Magnetic moments of FeCr2Ge2O8 (P21/c)

The starting structure is that of Fe3Si2O8 (P21/c), with the Fe on one of its sites replaced by Cr, and Si replaced by Ge.

Method
VASP relaxed the atoms and the lattice in PBE+U, with PBE PAW potentials (O, Cr_pv, Fe_pv, Ge_d), a 520 eV cutoff, Gaussian smearing of 0.05 eV, U = 3.7 eV on Cr d, U = 5.3 eV on Fe d and 4×5×2 k-points along the computed cell's own vectors. r2SCAN was run once at that geometry, with no U, from the same starting spins. Its potential for Cr has the 3p shell in the core. The spins are collinear and spin–orbit coupling is left out, so no moment has an orbital part. An atom's moment is the part within a sphere round it, so the atoms' moments needn't add up to the cell's. In a test, such moments on V to Ni lay typically 0.2 to 0.4 μB from measured ordered moments. In a test, a search of spin orders like the one below ended with antiparallel spins for three in four known antiferromagnets, and with parallel ones for seven in eight ferromagnets.

Computing times, on virtual CPUs of a shared server
Method | k-points | Work | Runs | Total CPU time
PBE+U (VASP) | 4×5×2 | 1 cell of 26 atoms, relaxed | 8 | 13 h
r2SCAN (VASP) | 4×5×2 | 1 cell of 26 atoms, fixed geometry | 1 | 2.9 h
A total includes any relaxation, mostly from another method's geometry, and further runs for band edges, spin states, other properties or references, whose cells and meshes can differ.

The PBE+U formation energy is against the pure elements, each relaxed by the same method but with no U on Cr or Fe. It includes the fitted corrections of Wang et al. (2021) that the Materials Project uses: −0.687 eV for each O, −1.999 eV for each Cr and −2.256 eV for each Fe. In a test on known compounds, such values lay typically 0.05 eV per atom from measured enthalpies, and over 0.18 in one case of ten. It doesn't show whether the crystal is stable against other compounds.

Structure
The crystal is monoclinic (P21/c). Its 26-atom cell in POSCAR format:
FeCr2Ge2O8
1.0
5.7715 0 -0.0778
0 4.9978 0
-0.3288 0 10.5315
O Cr Fe Ge
16 4 2 4
Direct
0.9794 0.2382 0.1746
0.0206 0.7382 0.3254
0.0206 0.7618 0.8254
0.9794 0.2618 0.6746
0.4729 0.7117 0.3182
0.5271 0.2117 0.1818
0.5271 0.2883 0.6818
0.4729 0.7883 0.8182
0.2495 0.1976 0.3998
0.7505 0.6976 0.1002
0.7696 0.1748 0.9375
0.2304 0.6748 0.5625
0.2304 0.8252 0.0625
0.7505 0.8024 0.6002
0.2495 0.3024 0.8998
0.7696 0.3252 0.4375
0.7456 0.4989 0.2655
0.2544 0.9989 0.2345
0.7456 0.0011 0.7655
0.2544 0.5011 0.7345
0 0 0.5
0 0.5 0
0.7431 0.0477 0.0928
0.2569 0.5477 0.4072
0.2569 0.9523 0.9072
0.7431 0.4523 0.5928

Spin moments in μB, in the same order of atoms:
PBE+U: −0.05 −0.05 −0.05 −0.05 −0.02 −0.02 −0.02 −0.02 −0.03 −0.03 −0.03 −0.03 −0.03 −0.03 −0.03 −0.03 2.94 2.94 2.94 2.94 −3.74 −3.74 0.01 0.01 0.01 0.01
r2SCAN: −0.06 −0.06 −0.06 −0.06 −0.01 −0.01 −0.01 −0.01 −0.04 −0.04 −0.04 −0.04 −0.04 −0.04 −0.04 −0.04 2.95 2.95 2.95 2.95 −3.73 −3.73 0.02 0.02 0.02 0.02

Results
Net spin moment of the 26-atom cell: PBE+U gives 4.00 μB, r2SCAN gives 4.00 μB
Formation energy: PBE+U gives −2.084 eV/atom
Volume: PBE+U gives 11.68 Å³ per atom

In PBE+U the state given has antiparallel spins that don't cancel, and a gap at the computed k-points. Its spins started with sizes of 4 μB on Cr and 5 μB on Fe. The crystal was first relaxed from a start with parallel spins, and two other patterns of signs were then tried at that geometry. The lower lay 6 meV per atom of Cr or Fe below the first state, so it was relaxed in its turn and is the one given. The first had parallel spins, with a net moment of 20.00 μB for this cell. So small a difference leaves the true order open. The relaxation kept the symmetry of the atoms and their starting spins. Any distortions of under 0.02 Å were then averaged out.